EuAu3AlGe6 (R-3c)

The starting structure is that of TmAu3Al7 (R-3c), with Tm replaced by Eu, and the Al on one of its sites replaced by Ge.

Method
VASP relaxed the atoms and the lattice in PBE+U, with PBE PAW potentials (Al, Ge_d, Eu, Au), a 520 eV cutoff, Gaussian smearing of 0.1 eV, U = 6 eV on Eu f and 4×4×4 k-points along the computed cell's own vectors. The spins are collinear and spin–orbit coupling is left out, so no moment has an orbital part. An atom's moment is the part within a sphere round it, so the atoms' moments needn't add up to the cell's. In a test, a search of spin orders like the one below ended with antiparallel spins for three in four known antiferromagnets, and with parallel ones for seven in eight ferromagnets.

Computing times, on virtual CPUs of a shared Intel Xeon server
Method | k-points | Work | Runs | Total CPU time
PBE+U (VASP) | 4×4×4 | 1 cell of 22 atoms, relaxed | 5 | 15 h
A total includes any relaxation, mostly from another method's geometry, and further runs for band edges, spin states, other properties or references, whose cells and meshes can differ.

The PBE+U formation energy is against the pure elements, each relaxed by the same method, and has no fitted corrections. In a test on known compounds, such values lay typically 0.05 eV per atom from measured enthalpies, and over 0.18 in one case of ten. It doesn't show whether the crystal is stable against other compounds.

Structure
The crystal is trigonal (R-3c). Its 22-atom cell in JSON:
{"lattice_angstrom": [[4.3214, 2.495, 6.9798], [-4.3214, 2.495, 6.9798], [0.0, -4.99, 6.9798]], "species": ["Al", "Al", "Ge", "Ge", "Ge", "Ge", "Ge", "Ge", "Ge", "Ge", "Ge", "Ge", "Ge", "Ge", "Eu", "Eu", "Au", "Au", "Au", "Au", "Au", "Au"], "fractional": [[0.25, 0.25, 0.25], [0.75, 0.75, 0.75], [0.8549, 0.073, 0.6777], [0.073, 0.6777, 0.8549], [0.6777, 0.8549, 0.073], [0.8223, 0.427, 0.6451], [0.427, 0.6451, 0.8223], [0.6451, 0.8223, 0.427], [0.1451, 0.927, 0.3223], [0.927, 0.3223, 0.1451], [0.3549, 0.1777, 0.573], [0.573, 0.3549, 0.1777], [0.1777, 0.573, 0.3549], [0.3223, 0.1451, 0.927], [0.0, 0.0, 0.0], [0.5, 0.5, 0.5], [0.4535, 0.75, 0.0465], [0.75, 0.0465, 0.4535], [0.0465, 0.4535, 0.75], [0.5465, 0.25, 0.9535], [0.25, 0.9535, 0.5465], [0.9535, 0.5465, 0.25]]}

Spin moments in μB, in the same order of atoms:
PBE+U: 0.00 0.00 0.00 0.00 0.00 0.00 0.00 0.00 0.00 0.00 0.00 0.00 0.00 0.00 6.73 6.73 0.00 0.00 0.00 0.00 0.00 0.00

Results
Net spin moment of the 22-atom cell: PBE+U gives 14.20 μB
Formation energy: PBE+U gives −0.156 eV/atom
Volume: PBE+U gives 20.52 Å³ per atom

In PBE+U the state given has parallel spins, and no gap or one of under 0.1 eV. Its spins started with sizes of 7 μB on Eu. The crystal was first relaxed from a start with parallel spins, and one other pattern of signs was then tried at that geometry. The first state is the one given. The other had antiparallel spins that cancel, and lay within 1 meV per atom of Eu of it, above or below. So small a difference leaves the true order open. The relaxation kept the symmetry of the atoms and their starting spins. Any distortions of under 0.02 Å were then averaged out.